Hf3PN (Cmcm)

The starting structure is a calculated one, made by putting other elements into a structure from the Materials Project or the Crystallography Open Database and relaxing it with the learned potential PET-OMat.

How was it computed?
The DFT code relaxed the cell in r2SCAN, with the DFT code's soft PAW datasets, plane waves to 500 eV, Gaussian smearing of 0.1 eV. A copy was also relaxed with PBEsol.

Computing times, on virtual CPUs of a shared AMD EPYC server
Method | k-points | One run
r2SCAN | 10×10×4 | 2.5 min on 1 CPU
PBEsol | 10×10×4 | 87 s on 1 CPU
r2SCAN (second run) | 10×10×4 | 65 s on 2 CPUs
HSE06 | 10×10×4 | 80 s on 12 CPUs
HISS | 10×10×4 | 94 s on 12 CPUs
One run is the wall time to compute the 10-atom cell from scratch, at fixed geometry with those k-points, plus any analysis of its bands, orbitals and charges, which differs between methods.

The formation energy's elemental references include orthorhombic P. The density of states is a broadened average over interpolated bands, and can be 20% or more from the value at the Fermi level itself.

Where are the atoms?
The crystal is orthorhombic (Cmcm). Its primitive cell in JSON:
{"lattice_angstrom": [[1.6871, -5.4848, 0.0], [1.6871, 5.4848, 0.0], [0.0, 0.0, 8.2955]], "species": ["N", "N", "P", "P", "Hf", "Hf", "Hf", "Hf", "Hf", "Hf"], "fractional": [[0.0, 0.0, 0.0], [0.0, 0.0, 0.5], [0.2578, 0.7422, 0.25], [0.7422, 0.2578, 0.75], [0.9371, 0.0629, 0.25], [0.0629, 0.9371, 0.75], [0.6361, 0.3639, 0.0588], [0.3639, 0.6361, 0.9412], [0.3639, 0.6361, 0.5588], [0.6361, 0.3639, 0.4412]]}

What does the calculation predict?
Formation energy (eV/atom): r2SCAN gives −1.466, PBEsol gives −1.463
Volume per atom (Å³): r2SCAN gives 15.35, PBEsol gives 15.04
Bulk modulus (GPa): r2SCAN gives 194, PBEsol gives 197
Density of states at E_F (states/eV per atom): r2SCAN gives 0.26, PBEsol gives 0.30

It has no band gap in r2SCAN, and the states at the Fermi level are mainly Hf d. It has none in HSE06 or HISS either.

What is known of its stability?
At 0 K, PBEsol finds no imaginary vibration at the zone centre.